Relaxed structures: Ga4PAs2Sb

In Ga4PAs2Sb, every Ga atom was replaced by Al or In. Each began in the structure of Ga4PAs2Sb, and the atoms and the lattice relaxed within its symmetry.

Al4PAs2Sb (Pmm2), held on the lattice of Ga4PAs2Sb, relaxed in PBEsol (VASP):
{"group": "Pmm2", "cell": {"a": 4.046, "b": 8.104, "c": 5.689}, "sites": [["Al", "1c", 0.5, 0, 0.5345], ["Al", "1d", 0.5, 0.5, 0.4784], ["Al", "2g", 0, 0.2713, 0.9947], ["As", "2h", 0.5, 0.2631, 0.7493], ["P", "1b", 0, 0.5, 0.2512], ["Sb", "1a", 0, 0, 0.2478]]}
